Relaxed structures: TiCo

Biaxial strain was applied to TiCo in the (001) plane. Positive strain is tensile. The atoms and the rest of the lattice relaxed, so that the only stress is the imposed one.

TiCo (Pm-3m), -1.5% biaxial strain in the (001) plane, spin-polarized, relaxed in PBEsol (VASP):
{"group": "P4/mmm", "cell": {"a": 2.893, "c": 3.003}, "sites": [["Co", "1a", 0, 0, 0], ["Ti", "1d", 0.5, 0.5, 0.5]]}

TiCo (Pm-3m), -0.75% biaxial strain in the (001) plane, spin-polarized, relaxed in PBEsol (VASP):
{"group": "P4/mmm", "cell": {"a": 2.915, "c": 2.966}, "sites": [["Co", "1a", 0, 0, 0], ["Ti", "1d", 0.5, 0.5, 0.5]]}

TiCo (Pm-3m), -0.75% biaxial strain in the (001) plane, spin-polarized, relaxed in r2SCAN (VASP):
{"group": "P4/mmm", "cell": {"a": 2.965, "c": 3.004}, "sites": [["Co", "1a", 0, 0, 0], ["Ti", "1d", 0.5, 0.5, 0.5]]}

TiCo (Pm-3m), +0.75% biaxial strain in the (001) plane, spin-polarized, relaxed in PBEsol (VASP):
{"group": "P4/mmm", "cell": {"a": 2.959, "c": 2.91}, "sites": [["Co", "1a", 0, 0, 0], ["Ti", "1d", 0.5, 0.5, 0.5]]}

TiCo (Pm-3m), +0.75% biaxial strain in the (001) plane, spin-polarized, relaxed in r2SCAN (VASP):
{"group": "P4/mmm", "cell": {"a": 3.01, "c": 2.972}, "sites": [["Co", "1a", 0, 0, 0], ["Ti", "1d", 0.5, 0.5, 0.5]]}

TiCo (Pm-3m), +1.5% biaxial strain in the (001) plane, spin-polarized, relaxed in PBEsol (VASP):
{"group": "P4/mmm", "cell": {"a": 2.981, "c": 2.881}, "sites": [["Co", "1a", 0, 0, 0], ["Ti", "1d", 0.5, 0.5, 0.5]]}

TiCo (Pm-3m), +1.5% biaxial strain in the (001) plane, spin-polarized, relaxed in LDA (Quantum ESPRESSO) (doubtful):
{"group": "P4/mmm", "cell": {"a": 2.944, "c": 2.831}, "sites": [["Co", "1a", 0, 0, 0], ["Ti", "1d", 0.5, 0.5, 0.5]]}

TiCo (Pm-3m), +1.5% biaxial strain in the (001) plane, spin-polarized, relaxed in r2SCAN (VASP):
{"group": "P4/mmm", "cell": {"a": 3.032, "c": 2.957}, "sites": [["Co", "1a", 0, 0, 0], ["Ti", "1d", 0.5, 0.5, 0.5]]}

TiCo (Pm-3m), +1.5% biaxial strain in the (001) plane, spin-polarized, relaxed in vdW-DF-cx (SIESTA) (doubtful):
{"group": "P4/mmm", "cell": {"a": 2.983, "c": 2.872}, "sites": [["Co", "1a", 0, 0, 0], ["Ti", "1d", 0.5, 0.5, 0.5]]}

TiCo (Pm-3m), +1.5% biaxial strain in the (001) plane, other dimensions held, spin-polarized, relaxed in PBEsol (VASP):
{"group": "P4/mmm", "cell": {"a": 2.981, "c": 2.937}, "sites": [["Co", "1a", 0, 0, 0], ["Ti", "1d", 0.5, 0.5, 0.5]]}

TiCo (Pm-3m), +1.5% biaxial strain in the (001) plane, other dimensions held, spin-polarized, relaxed in r2SCAN (VASP):
{"group": "P4/mmm", "cell": {"a": 3.032, "c": 2.987}, "sites": [["Co", "1a", 0, 0, 0], ["Ti", "1d", 0.5, 0.5, 0.5]]}
